Relaxed structures: Rh

In pure Rh, a fraction x of the Rh atoms was replaced by Cu. Every composition used one cell of 4 atoms, and the atoms and the lattice relaxed.

CuRh (P4/mmm), relaxed in AM05 (SIESTA):
{"group": "P4/mmm", "cell": {"a": 2.625, "c": 3.635}, "sites": [["Cu", "1a", 0, 0, 0], ["Rh", "1d", 0.5, 0.5, 0.5]]}
